Computed properties of Ni2AlB2 (Cmmm)

Ni2AlB2 was derived from Fe2AlB2 (Cmmm) by replacing Fe by Ni.

Structure relaxed by PBEsol in the program VASP. Also run on that structure: the hybrid HSE06 (VASP). Relaxed separately: the machine-learned potential MACE-MPA-0.

Computing times, on virtual CPUs of a shared Intel Xeon server
Method | k-points | One run
PBEsol (VASP) | 14×13×13 | not given
r2SCAN (Quantum ESPRESSO) | 14×13×13 | 4.7 min on 12 CPUs
TM (VASP) | 14×13×13 | not given
HSE06 (VASP) | 12×10×10 | not given
RPA@PBEsol (VASP) | n/a | not given
MACE-MPA-0 | n/a | under 1 s on 1 CPU
One run is the wall time to compute the 5-atom cell from scratch, at fixed geometry with those k-points, plus any analysis of its bands, orbitals and charges, which differs between methods. HSE06 (VASP) takes its exact exchange from every second k-point along each axis. The RPA's time for a cell covers about twenty starts of its program, on the primitive cell and several k-meshes, which count as one run.

The properties listed below are for a state with no moment on Ni. HSE06 tends to make a metal's bands too wide and its moments too large, so a GGA is often nearer to measurement. The density of states is a broadened average over interpolated bands, and can be 20% or more from the value at the Fermi level itself.

{"space_group": "Cmmm (No. 65)", "abc_angstrom": [2.972, 11.028, 2.773], "angles": [90, 90, 90], "sites": [["B", "4j", 0, 0.2908, 0.5], ["Al", "2c", 0, 0.5, 0.5], ["Ni", "4i", 0, 0.1417, 0]]}

Property | PBEsol | HSE06 | MACE-MPA-0
Formation energy (eV/atom) | −0.271 | n/a | −0.214
Volume per atom (Å³) | 9.09 | n/a | 9.27
Bulk modulus (GPa) | 210 | n/a | 190
Density of states at E_F (states/eV per atom) | 0.24 | 0.16 | n/a
Shear modulus (GPa) | 91 | n/a | 63
Debye temperature from elasticity (K) | 620 | n/a | 517
Highest phonon at Γ (cm⁻¹) | 890 | n/a | 820

It has no band gap in PBEsol, and the states at the Fermi level are mainly Ni d. It has none in HSE06 either.

At 0 K, PBEsol finds no imaginary vibration at the zone centre, though MACE-MPA-0 finds a vibration that is very soft or unstable. The RPA's numerical error is about 5 meV per atom in a crystal with a clear gap and 15 in one without (40 in a magnetic metal), or at times three times that, so it doesn't resolve smaller differences. Its formation energies count from magnetic elements whose own energies can be 0.1 to 0.2 eV per atom off. In RPA@PBEsol (VASP), at the PBEsol geometry and so with some strain energy, this crystal's formation energy from the elements is −0.164 eV/atom.